Relaxed structures: La2FeCoSi2

One point defect at a time was put into La2FeCoSi2: Fe-on-Si antisite; Si-on-Fe antisite. The perfect cell has 24 atoms. Its lattice was held, and the atoms relaxed.

La2FeCoSi2 (P-4m2), relaxed in PBE:
{"group": "P-4m2", "cell": {"a": 4.032, "c": 7.393}, "sites": [["Co", "1a", 0, 0, 0], ["Fe", "1b", 0.5, 0.5, 0], ["La", "2g", 0, 0.5, 0.3093], ["Si", "2g", 0, 0.5, 0.8435]]}

A neutral Fe-on-Si antisite in La2FeCoSi2 (P-4m2), 24-atom cell, spin-polarized, relaxed in PBE:
24
Lattice="0 8.0634 0 -8.0634 0 0 4.0317 4.0317 7.3926" pbc="T T T"
Co -8.058 0 -0.001
Co -4.037 0 -0.001
Fe -6.048 1.985 0.022
Fe -6.048 6.079 0.022
Si -6.048 4.032 1.143
Si -2.016 4.032 1.148
Si -2.016 8.063 1.121
Fe -6.048 8.063 1.212
La -4.03 2.016 2.299
La -0.001 2.016 2.299
La -4.03 6.048 2.299
La -0.001 6.048 2.299
La -2.016 4.032 5.085
La 2.016 4.032 5.103
La -2.016 8.063 5.106
La 2.016 8.063 5.083
Si -4.033 6.054 6.235
Si 0.002 6.054 6.235
Si -4.033 10.073 6.235
Si 0.002 10.073 6.235
Fe 2.016 6.056 7.377
Co 0.003 8.063 7.387
Co 4.029 8.063 7.387
Fe 2.016 10.071 7.377

A neutral Si-on-Fe antisite in La2FeCoSi2 (P-4m2), 24-atom cell, spin-polarized, relaxed in PBE:
{"group": "I-4m2", "cell": {"a": 8.063, "c": 14.785}, "sites": [["Co", "8g", 0.2472, 0.2472, 0], ["Fe", "2b", 0, 0, 0.5], ["Fe", "4f", 0, 0.5, 0.0013], ["La", "8i", 0, 0.2435, 0.3444], ["La", "8i", 0, 0.2542, 0.8448], ["Si", "2a", 0, 0, 0], ["Si", "8i", 0, 0.2501, 0.5765], ["Si", "8i", 0, 0.2596, 0.0847]]}
